Relaxed structures: WAlO4

In WAlO4, a fraction x of the O atoms was replaced by S. Every composition used one cell of 12 atoms with 8 of these sites, and the atoms and the lattice relaxed.

WAlO4 (P21/c), relaxed in PBEsol (our DFT code):
{"group": "P2_1/c", "cell": {"a": 5.394, "b": 4.519, "c": 5.474, "beta": 114.6}, "sites": [["Al", "2a", 0, 0, 0], ["O", "4e", 0.1537, 0.7036, 0.8457], ["O", "4e", 0.3403, 0.1995, 0.1495], ["W", "2d", 0.5, 0, 0.5]]}

WAlO4 (P21/c), relaxed in BEEF-vdW (VASP):
{"group": "P2_1/c", "cell": {"a": 5.446, "b": 4.578, "c": 5.533, "beta": 114.48}, "sites": [["Al", "2a", 0, 0, 0], ["O", "4e", 0.1534, 0.7018, 0.8454], ["O", "4e", 0.3392, 0.1967, 0.1474], ["W", "2d", 0.5, 0, 0.5]]}

WAlO4 (P21/c), relaxed in HSEsol (our DFT code):
{"group": "P2_1/c", "cell": {"a": 5.345, "b": 4.48, "c": 5.469, "beta": 114.98}, "sites": [["Al", "2a", 0, 0, 0], ["O", "4e", 0.1555, 0.7045, 0.8466], ["O", "4e", 0.339, 0.2005, 0.1511], ["W", "2d", 0.5, 0, 0.5]]}

WAlO4 (P21/c), relaxed in HSE06 (our DFT code):
{"group": "P2_1/c", "cell": {"a": 5.368, "b": 4.521, "c": 5.499, "beta": 115.06}, "sites": [["Al", "2a", 0, 0, 0], ["O", "4e", 0.1555, 0.7021, 0.8473], ["O", "4e", 0.3393, 0.1983, 0.15], ["W", "2d", 0.5, 0, 0.5]]}

WAlO4 (P21/c), relaxed in AM05 (SIESTA):
{"group": "P2_1/c", "cell": {"a": 5.411, "b": 4.518, "c": 5.497, "beta": 114.57}, "sites": [["Al", "2a", 0, 0, 0], ["O", "4e", 0.1543, 0.7042, 0.845], ["O", "4e", 0.3399, 0.2017, 0.1511], ["W", "2d", 0.5, 0, 0.5]]}

W2Al2S3O5 (P1), relaxed in AM05 (SIESTA):
12
Lattice="5.8505 -0.4719 -0.0692 -0.3946 4.9281 0.1398 -2.3432 0.3465 5.5556" pbc="T T T"
O 1.462 0.795 0.835
S 4.508 1.044 0.824
S 2.839 3.38 1.965
O -0.068 3.902 2.449
W 1.607 0.179 2.683
Al -1.137 2.443 2.972
O 3.331 0.786 3.509
O 0.441 1.476 3.643
O 1.446 4.023 4.639
S -1.58 3.555 4.953
Al 3.463 0.015 5.166
W 0.417 2.637 5.535

W2Al2S5O3 (P1), relaxed in BEEF-vdW (VASP):
12
Lattice="6.1663 -0.443 -0.0605 -0.3733 5.2472 0.0018 -2.4593 0.1801 6.0641" pbc="T T T"
W 2.733 2.133 0.065
Al -0.184 5.033 0.565
S 4.825 1.227 0.803
O 1.638 0.851 1
S 2.947 3.626 1.902
O -0.096 4.227 2.196
Al -1.341 2.917 2.868
W 1.941 -0.048 3.086
O 3.257 1.103 3.34
S 0.15 1.389 3.967
S 1.84 4.021 5.037
S -1.415 3.69 5.199

W2Al2S5O3 (P1), relaxed in r2SCAN (our DFT code):
12
Lattice="6.1024 -0.471 -0.0479 -0.3957 5.2091 -0.0059 -2.4227 0.1831 6.014" pbc="T T T"
W 2.701 2.092 0.073
Al -0.197 4.985 0.563
S 4.778 1.185 0.797
O 1.631 0.83 1.007
S 2.896 3.595 1.88
O -0.118 4.192 2.185
Al 4.739 2.417 2.8
W 1.919 -0.054 3.069
O 3.221 1.094 3.293
S 0.145 1.38 3.926
S 1.823 3.981 4.988
S -1.412 3.647 5.166

W2Al2S5O3 (P1), relaxed in HSEsol (our DFT code):
12
Lattice="6.064 -0.406 -0.0035 -0.3426 5.1511 -0.0239 -2.3651 0.1397 5.9525" pbc="T T T"
W 2.67 2.06 0.094
Al -0.149 4.94 0.557
S 4.773 1.231 0.816
O 1.64 0.83 1.028
S 2.975 3.595 1.831
O -0.025 4.15 2.168
Al -1.283 2.869 2.795
W 1.927 -0.051 3.092
O 3.202 1.092 3.298
S 0.161 1.364 3.888
S 1.885 3.91 4.927
S -1.338 3.586 5.107

W2Al2S5O3 (P1), relaxed in HSE06 (our DFT code):
12
Lattice="6.2786 -0.1253 -0.0857 -0.1076 5.2988 -0.0416 -2.5322 0.0022 5.9761" pbc="T T T"
W 2.76 2.199 0.11
Al 0.119 5.189 0.447
S 4.952 1.504 0.794
O 1.682 0.969 0.917
S 3.224 3.725 1.825
O 0.215 4.344 2.037
Al -0.963 3.106 2.675
W 1.834 5.22 3.11
O 3.193 1.027 3.385
S 0.202 1.441 3.872
S -1.269 3.687 5.019
S 2.029 4.065 4.97

W2Al2S5O3 (P1), relaxed in AM05 (SIESTA):
12
Lattice="6.0939 -0.4672 -0.0393 -0.3961 5.1554 0.0175 -2.4086 0.2095 6.013" pbc="T T T"
W 2.724 2.111 0.069
Al -0.218 4.943 0.571
S 4.776 1.179 0.797
O 1.631 0.849 1.063
S 2.94 3.616 1.876
O -0.088 4.128 2.214
Al 4.721 2.367 2.85
W 1.915 -0.039 3.023
O 3.22 1.131 3.32
S 0.121 1.308 3.982
S 1.809 3.943 4.976
S -1.408 3.639 5.193

WAlS3O (P-1), unstable to distortion according to a learned potential, relaxed in r2SCAN (our DFT code):
{"group": "P-1", "cell": {"a": 5.484, "b": 6.561, "c": 6.798, "alpha": 118.66, "beta": 91.73, "gamma": 90.12}, "sites": [["Al", "1a", 0, 0, 0], ["Al", "1h", 0.5, 0.5, 0.5], ["O", "2i", 0.1399, 0.7019, 0.9118], ["S", "2i", 0.2389, 0.6733, 0.3549], ["S", "2i", 0.2543, 0.1783, 0.344], ["S", "2i", 0.2728, 0.1696, 0.84], ["W", "1c", 0, 0.5, 0], ["W", "1f", 0.5, 0, 0.5]]}

WAlS3O (P-1), unstable to distortion according to a learned potential, relaxed in HSE06 (our DFT code):
{"group": "P-1", "cell": {"a": 5.506, "b": 6.56, "c": 6.793, "alpha": 118.77, "beta": 91.87, "gamma": 90.04}, "sites": [["Al", "1a", 0, 0, 0], ["Al", "1h", 0.5, 0.5, 0.5], ["O", "2i", 0.1357, 0.7008, 0.912], ["S", "2i", 0.2421, 0.6733, 0.3533], ["S", "2i", 0.2593, 0.1763, 0.3414], ["S", "2i", 0.2688, 0.1684, 0.837], ["W", "1c", 0, 0.5, 0], ["W", "1f", 0.5, 0, 0.5]]}

WAlS3O (P-1), unstable to distortion according to a learned potential, relaxed in AM05 (SIESTA):
{"group": "P-1", "cell": {"a": 5.361, "b": 6.576, "c": 6.726, "alpha": 61.17, "beta": 88.88, "gamma": 89.94}, "sites": [["Al", "1a", 0, 0, 0], ["Al", "1h", 0.5, 0.5, 0.5], ["O", "2i", 0.1545, 0.6928, 0.0964], ["S", "2i", 0.2273, 0.6802, 0.638], ["S", "2i", 0.2397, 0.1802, 0.6471], ["S", "2i", 0.2818, 0.1738, 0.1491], ["W", "1c", 0, 0.5, 0], ["W", "1f", 0.5, 0, 0.5]]}

WAlS4 (P21/c), relaxed in r2SCAN (our DFT code):
{"group": "P2_1/c", "cell": {"a": 6.85, "b": 5.333, "c": 6.883, "beta": 118.34}, "sites": [["Al", "2a", 0, 0, 0], ["S", "4e", 0.1771, 0.7413, 0.8338], ["S", "4e", 0.3306, 0.2467, 0.1754], ["W", "2d", 0.5, 0, 0.5]]}

WAlS4 (P21/c), relaxed in HSE06 (our DFT code):
{"group": "P2_1/c", "cell": {"a": 6.833, "b": 5.322, "c": 6.862, "beta": 118.35}, "sites": [["Al", "2a", 0, 0, 0], ["S", "4e", 0.1781, 0.7399, 0.8347], ["S", "4e", 0.331, 0.2459, 0.1761], ["W", "2d", 0.5, 0, 0.5]]}

WAlS4 (P21/c), relaxed in AM05 (SIESTA):
{"group": "P2_1/c", "cell": {"a": 6.841, "b": 5.175, "c": 6.86, "beta": 118.53}, "sites": [["Al", "2a", 0, 0, 0], ["S", "4e", 0.1842, 0.7381, 0.3277], ["S", "4e", 0.3265, 0.2334, 0.6815], ["W", "2d", 0.5, 0, 0.5]]}
